Computed properties of Fe3Co4Ni2Sn3 (P-3m1)

This crystal was modelled from Fe3Co4Ni2Si3 (P-3m1; itself made from Co2FeSi by substitution) by replacing Si by Sn.

Structure relaxed by PBE in our DFT code. Relaxed separately: the machine-learned potential PET-OMat-S and r2SCAN (VASP).

Computing times, on virtual CPUs of a shared Intel Xeon (Granite Rapids) server
Method | k-points | One run
PBE (our DFT code) | 9×9×3 | 4.4 min on 2 CPUs
r2SCAN (VASP) | 9×9×3 | not given
PET-OMat-S | n/a | under 1 s on 1 CPU
One run is the wall time to compute the 12-atom cell from scratch, at fixed geometry with those k-points, plus any analysis of its bands, orbitals and charges, which differs between methods.

The density of states is a broadened average over interpolated bands, and can be 20% or more from the value at the Fermi level itself. Bulk Fe3Co4Ni2Sn3 was computed with parallel spins. At its relaxed geometry under PBE, the lower of two antiparallel starts ends within 15 meV per magnetic atom, so the true order is left open.

The crystal is trigonal (P-3m1). Its primitive cell in extended XYZ format, in Å:
12
Lattice="-2.123 3.6771 0 -2.123 -3.6771 0 0 0 10.3707" pbc="T T T"
Sn -2.123 -1.226 8.616
Sn 0 0 5.185
Sn -2.123 1.226 1.755
Fe 0 0 0
Fe -2.123 1.226 6.959
Fe -2.123 -1.226 3.412
Co 0 0 7.806
Co -2.123 1.226 9.524
Co -2.123 -1.226 0.847
Co 0 0 2.565
Ni -2.123 1.226 4.34
Ni -2.123 -1.226 6.031

Property | PBE | PET-OMat-S | r2SCAN
Formation energy (eV/atom) | −0.011 | −0.018 | n/a
Spin moment per atom (μB) | 1.19 | n/a | 1.34
Volume per atom (Å³) | 13.49 | 13.46 | 13.32
Bulk modulus (GPa) | n/a | 148 | n/a
Density of states within 0.4 eV of E_F (states/eV per atom) | 0.94 | n/a | 0.52

It has no band gap in PBE, and the states at the Fermi level are mainly Co d and Fe d.

At 0 K, PET-OMat-S finds it unstable, with imaginary vibration in a supercell of 48 atoms (down to 28i cm⁻¹).